Computed properties of Al3Se2S (C2/c)

Al3Se2S was modelled from Sc3Se2S (Immm) by replacing Sc by Al, then rearranging the S and Se atoms into a pattern of space group C2/c.

Structure relaxed by r2SCAN in the program VASP. Relaxed separately: the machine-learned potential PET-MAD-S 1.6.

Computing times, on virtual CPUs of a shared Intel Xeon server
Method | k-points | One run
r2SCAN (VASP) | 6×6×6 | not given
r2SCAN (GPAW) | 6×6×6 | 4 min on 8 CPUs
PET-MAD-S 1.6 | n/a | under 1 s on 1 CPU
One run is the wall time to compute the 12-atom cell from scratch, at fixed geometry with those k-points, plus any analysis of its bands, orbitals and charges, which differs between methods.

The formation energy's elemental references include the S8 molecule. The density of states is a broadened average over interpolated bands, and can be 20% or more from the value at the Fermi level itself. The k-mesh alone can make changes of about 3% in the density of states, so its trend here is hardly resolved.

data_Al3Se2S
_symmetry_space_group_name_H-M 'C2/c'
_symmetry_Int_Tables_number 15
_cell_length_a 6.59
_cell_length_b 11.337
_cell_length_c 6.504
_cell_angle_alpha 90
_cell_angle_beta 108.99
_cell_angle_gamma 90
loop_
_atom_site_label
_atom_site_fract_x
_atom_site_fract_y
_atom_site_fract_z
S1 0 0.4231 0.25
Se1 0 0.0818 0.25
Al1 0.2629 0.0784 0.0034
Al2 0.25 0.75 0
Se2 0 0.7483 0.25

Method | Formation energy (eV/atom) | Volume per atom (Å³) | Bulk modulus (GPa) | Density of states within 0.4 eV of E_F (states/eV per atom)
r2SCAN | −0.461 | 19.14 | n/a | 0.37
PET-MAD-S 1.6 | −0.552 | 18.74 | 66 | n/a

It has no band gap in r2SCAN.

At 0 K, PET-MAD-S 1.6 finds no imaginary vibration at the zone centre.